Relaxed structures: TaAlN2

Films of TaAlN2 with (11-20) faces were cut to different thicknesses. Each has the bulk's composition, and bare surfaces. Indices refer to the conventional cell of the ordered crystal (P3m1). The in-plane lattice was held at the bulk's, and all atoms relaxed.

TaAlN2 (P3m1), relaxed in r2SCAN:
{"group": "P3m1", "cell": {"a": 3.11, "c": 5.646}, "sites": [["Al", "1b", "1/3", "2/3", 0.0054], ["N", "1b", "1/3", "2/3", 0.3371], ["N", "1c", "2/3", "1/3", 0.8966], ["Ta", "1c", "2/3", "1/3", 0.5309]]}

The (11-20) surface of TaAlN2 (P3m1), 4.7 Å film, relaxed in PBEsol:
12
Lattice="5.6048 0 0 0 5.3958 0 0 0 16.1148" pbc="T T F"
N 3.592 0.924 6.476
N 0.664 4.597 6.467
Al 5.412 0.786 6.656
Ta 2.571 4.571 6.79
N 0.592 1.777 8.057
Ta 2.75 1.789 8.057
N 3.885 3.446 8.057
Al 0.186 3.605 8.057
Ta 2.571 4.571 9.325
Al 5.412 0.786 9.459
N 3.592 0.924 9.639
N 0.664 4.597 9.648

The (11-20) surface of TaAlN2 (P3m1), 4.7 Å film, relaxed in r2SCAN:
12
Lattice="5.6455 0 0 0 5.3869 0 0 0 16.1148" pbc="T T F"
N 3.635 0.93 6.483
N 0.663 4.588 6.477
Al 5.444 0.772 6.662
Ta 2.578 4.571 6.795
N 0.586 1.759 8.057
Ta 2.781 1.806 8.057
N 3.928 3.452 8.057
Al 0.188 3.583 8.057
Ta 2.578 4.571 9.32
Al 5.444 0.772 9.453
N 3.635 0.93 9.632
N 0.663 4.588 9.638

The (11-20) surface of TaAlN2 (P3m1), 6.2 Å film, relaxed in PBEsol:
16
Lattice="5.6048 0 0 0 5.3958 0 0 0 17.6722" pbc="T T F"
N 3.516 0.912 6.542
N 0.695 4.631 6.46
Al 5.318 0.729 6.73
Ta 2.64 4.576 6.756
N 0.569 1.78 7.959
N 3.873 3.547 7.966
Al 0.174 3.615 7.982
Ta 2.607 1.793 8.202
Ta 2.607 4.491 9.47
N 3.873 0.85 9.706
Al 0.174 0.917 9.691
N 0.569 4.478 9.713
Ta 2.64 1.878 10.917
Al 5.318 3.427 10.942
N 3.516 3.609 11.13
N 0.695 1.933 11.212

The (11-20) surface of TaAlN2 (P3m1), 6.2 Å film, relaxed in r2SCAN:
16
Lattice="5.6455 0 0 0 5.3869 0 0 0 17.6722" pbc="T T F"
N 3.557 0.904 6.545
N 0.698 4.63 6.474
Al 5.358 0.731 6.734
Ta 2.656 4.568 6.752
N 0.567 1.776 7.964
N 3.906 3.547 7.955
Al 0.167 3.605 7.977
Ta 2.624 1.786 8.209
Ta 2.624 4.48 9.464
Al 0.167 0.912 9.695
N 3.906 0.853 9.718
N 0.567 4.47 9.708
Ta 2.656 1.874 10.921
Al 5.358 3.425 10.938
N 3.557 3.597 11.127
N 0.698 1.937 11.199

The (11-20) surface of TaAlN2 (P3m1), 7.8 Å film, relaxed in PBEsol:
20
Lattice="5.6048 0 0 0 5.3958 0 0 0 19.2296" pbc="T T F"
N 3.554 0.913 6.495
N 0.683 4.61 6.501
Al 5.356 0.756 6.703
Ta 2.621 4.649 6.758
N 0.602 1.829 7.917
N 3.731 3.5 7.911
Al 0.032 3.604 7.973
Ta 2.672 1.753 8.233
Al 0.222 0.937 9.615
N 3.901 0.881 9.615
N 0.503 4.431 9.615
Ta 2.55 4.478 9.615
Ta 2.672 1.753 10.996
N 0.602 1.829 11.312
N 3.731 3.5 11.318
Al 0.032 3.604 11.257
Al 5.356 0.756 12.526
Ta 2.621 4.649 12.471
N 3.554 0.913 12.735
N 0.683 4.61 12.729

The (11-20) surface of TaAlN2 (P3m1), 7.8 Å film, relaxed in r2SCAN:
20
Lattice="5.6455 0 0 0 5.3869 0 0 0 19.2296" pbc="T T F"
N 3.599 0.895 6.488
N 0.688 4.608 6.515
Al 5.397 0.754 6.706
Ta 2.64 4.639 6.743
N 0.599 1.827 7.917
N 3.76 3.498 7.893
Al 0.023 3.596 7.973
Ta 2.693 1.752 8.238
Al 0.219 0.937 9.615
N 3.939 0.903 9.615
N 0.496 4.425 9.615
Ta 2.561 4.468 9.615
Ta 2.693 1.752 10.992
N 0.599 1.827 11.312
N 3.76 3.498 11.336
Al 0.023 3.596 11.257
Al 5.397 0.754 12.523
Ta 2.64 4.639 12.486
N 3.599 0.895 12.741
N 0.688 4.608 12.715

The (11-20) surface of TaAlN2 (P3m1), 9.3 Å film, relaxed in PBEsol:
24
Lattice="5.6048 0 0 0 5.3958 0 0 0 20.787" pbc="T T F"
N 3.6 0.935 6.419
N 0.695 4.609 6.511
Al 5.396 0.782 6.684
Ta 2.637 4.707 6.693
N 0.6 1.856 7.925
N 3.613 3.512 7.888
Al 5.543 3.599 7.944
Ta 2.693 1.702 8.246
N 0.52 4.429 9.516
Al 0.17 0.903 9.604
N 3.859 0.853 9.591
Ta 2.565 4.487 9.743
Ta 2.565 1.789 11.044
Al 0.17 3.601 11.183
N 3.859 3.551 11.196
N 0.52 1.731 11.271
Ta 2.693 4.4 12.541
Al 5.543 0.901 12.843
N 3.613 0.814 12.899
N 0.6 4.553 12.862
Ta 2.637 2.01 14.094
Al 5.396 3.48 14.103
N 0.695 1.911 14.276
N 3.6 3.633 14.368

The (11-20) surface of TaAlN2 (P3m1), 9.3 Å film, relaxed in r2SCAN:
24
Lattice="5.6455 0 0 0 5.3869 0 0 0 20.787" pbc="T T F"
N 3.649 0.915 6.397
N 0.703 4.608 6.526
Al 5.436 0.78 6.684
Ta 2.66 4.697 6.664
N 0.593 1.857 7.92
N 3.632 3.511 7.867
Al 5.573 3.595 7.947
Ta 2.707 1.694 8.246
N 0.516 4.422 9.516
Al 0.172 0.899 9.609
N 3.898 0.862 9.575
Ta 2.585 4.481 9.76
Ta 2.585 1.788 11.027
Al 0.172 3.593 11.178
N 3.898 3.555 11.212
N 0.516 1.729 11.271
Ta 2.707 4.387 12.541
Al 5.573 0.901 12.84
N 3.632 0.818 12.92
N 0.593 4.55 12.867
Ta 2.66 2.003 14.123
Al 5.436 3.473 14.103
N 0.703 1.914 14.261
N 3.649 3.609 14.39
